Relaxed structures: Pd3Ni2

Films of Pd3Ni2 were cut with (001), (010) or (110) faces. Each has the bulk's composition, and bare surfaces. Indices refer to the conventional cell of the ordered crystal (C2/c). On the cubic axes of the simpler crystal in which Ni and Pd aren't told apart, (001) is of the type {111}, (010) is of the type {110} and (110) is of the type {753}. The in-plane lattice was held at the bulk's, and all atoms relaxed.

Pd3Ni2 (C2/c), spin-polarized, relaxed in r2SCAN:
{"group": "C2/c", "cell": {"a": 4.658, "b": 13.204, "c": 4.663, "beta": 110.23}, "sites": [["Ni", "4e", 0, 0.0511, 0.75], ["Ni", "4e", 0, 0.3499, 0.25], ["Pd", "4e", 0, 0.1447, 0.25], ["Pd", "4e", 0, 0.2461, 0.75], ["Pd", "4e", 0, 0.4543, 0.75]]}

The (001) surface of Pd3Ni2 (C2/c), 8.6 Å film, spin-polarized, relaxed in r2SCAN:
20
Lattice="4.6584 0 0 -2.3292 6.6023 0 0 0 19.4792" pbc="T T F"
Pd -1.151 3.365 6.406
Pd 3.453 0.567 6.46
Pd 1.136 1.933 6.451
Ni 1.205 4.607 6.559
Ni -1.141 5.943 6.586
Ni 2.012 0.658 8.612
Ni -0.319 1.966 8.609
Pd 1.993 3.257 8.633
Pd -0.371 4.651 8.692
Pd 1.947 5.974 8.702
Pd 0.557 0.628 10.777
Pd 2.875 1.951 10.787
Pd 0.511 3.346 10.846
Ni 2.824 4.637 10.871
Ni 0.492 5.945 10.867
Ni 3.645 0.66 12.894
Ni 1.299 1.995 12.92
Pd 1.368 4.669 13.028
Pd -0.949 6.035 13.019
Pd -1.003 3.237 13.073

The (001) surface of Pd3Ni2 (C2/c), 8.6 Å film, spin-polarized, relaxed in PBEsol:
20
Lattice="4.6007 0 0 -2.3004 6.5723 0 0 0 19.4792" pbc="T T F"
Pd -1.113 3.379 6.437
Pd 3.447 0.61 6.487
Pd 1.153 1.956 6.484
Ni 1.182 4.628 6.608
Ni -1.113 5.937 6.636
Ni -0.308 1.967 8.64
Pd 1.988 3.247 8.649
Ni 1.978 0.671 8.653
Pd -0.338 4.644 8.695
Pd 1.955 5.967 8.682
Pd 0.518 0.606 10.798
Pd 2.811 1.928 10.784
Pd 0.485 3.326 10.83
Ni 2.781 4.605 10.84
Ni 0.495 5.902 10.826
Ni 3.586 0.635 12.843
Ni 1.291 1.944 12.872
Pd -1.015 3.193 13.043
Pd 1.321 4.616 12.996
Pd -0.974 5.962 12.992

The (010) surface of Pd3Ni2 (C2/c), 13.1 Å film, spin-polarized, relaxed in r2SCAN:
20
Lattice="4.6609 0.0006 0 -1.6098 4.3715 0 0 0 24.9141" pbc="T T F"
Pd 2.691 2.186 6.474
Ni 1.165 0 6.688
Pd 3.496 0 7.685
Ni 0.36 2.186 7.758
Pd 1.165 0 9.131
Pd 2.691 2.186 9.183
Ni 3.496 0 10.471
Pd 0.36 2.186 10.563
Ni 2.691 2.186 11.753
Pd 1.165 0 11.854
Pd 3.496 0 13.06
Ni 0.36 2.186 13.161
Ni 1.165 0 14.443
Pd 2.691 2.186 14.351
Pd 0.36 2.186 15.731
Pd 3.496 0 15.783
Pd 1.165 0 17.229
Ni 2.691 2.186 17.156
Ni 3.496 0 18.226
Pd 0.36 2.186 18.44

The (010) surface of Pd3Ni2 (C2/c), 13.1 Å film, spin-polarized, relaxed in PBEsol:
20
Lattice="4.6033 0.0001 0 -1.5903 4.3171 0 0 0 24.9141" pbc="T T F"
Pd 2.657 2.159 6.511
Ni 1.151 0 6.74
Pd 3.452 0 7.75
Ni 0.356 2.159 7.787
Pd 1.151 0 9.178
Pd 2.657 2.159 9.188
Ni 3.452 0 10.495
Pd 0.356 2.159 10.555
Pd 1.151 0 11.849
Ni 2.657 2.159 11.774
Pd 3.452 0 13.065
Ni 0.356 2.159 13.14
Ni 1.151 0 14.419
Pd 2.657 2.159 14.359
Pd 3.452 0 15.736
Pd 0.356 2.159 15.726
Ni 2.657 2.159 17.127
Pd 1.151 0 17.164
Ni 3.452 0 18.174
Pd 0.356 2.159 18.403

The (110) surface of Pd3Ni2 (C2/c), 8.2 Å film, spin-polarized, relaxed in r2SCAN:
20
Lattice="4.6609 0.0002 0 -0.8049 6.9547 0 0 0 20.7897" pbc="T T F"
Ni 1.177 0.75 6.796
Pd 3.46 1.847 6.871
Pd 1.186 3.183 7.24
Ni 3.524 4.31 7.752
Pd 1.115 5.685 8.042
Pd 3.435 6.776 8.505
Ni 1.982 1.201 8.954
Pd 4.324 2.486 9.366
Pd 1.974 3.811 9.809
Ni -0.32 4.942 10.198
Ni 1.931 6.259 10.591
Pd 0.442 0.435 10.981
Pd 2.753 1.76 11.424
Ni 0.434 3.045 11.836
Pd 2.837 4.425 12.284
Pd 0.495 5.516 12.748
Ni 2.748 6.891 13.037
Pd 1.23 1.063 13.55
Pd 3.616 2.4 13.919
Ni 1.239 3.496 13.994

The (110) surface of Pd3Ni2 (C2/c), 8.2 Å film, spin-polarized, relaxed in PBEsol:
20
Lattice="4.6033 0 0 -0.7952 6.9177 0 0 0 20.7897" pbc="T T F"
Ni 1.146 0.759 6.824
Pd 3.43 1.849 6.919
Pd 1.169 3.174 7.268
Ni 3.472 4.339 7.829
Pd 1.107 5.655 8.068
Pd 3.388 6.779 8.536
Ni 1.949 1.195 9.002
Pd 4.272 2.464 9.382
Pd 1.952 3.779 9.794
Ni -0.332 4.944 10.187
Ni 1.922 6.197 10.603
Pd 0.433 0.444 10.995
Pd 2.717 1.759 11.408
Ni 0.437 3.029 11.788
Pd 2.805 4.362 12.254
Pd 0.484 5.486 12.722
Ni 2.722 6.803 12.961
Pd 1.217 1.05 13.521
Pd 3.559 2.375 13.87
Ni 1.239 3.465 13.966
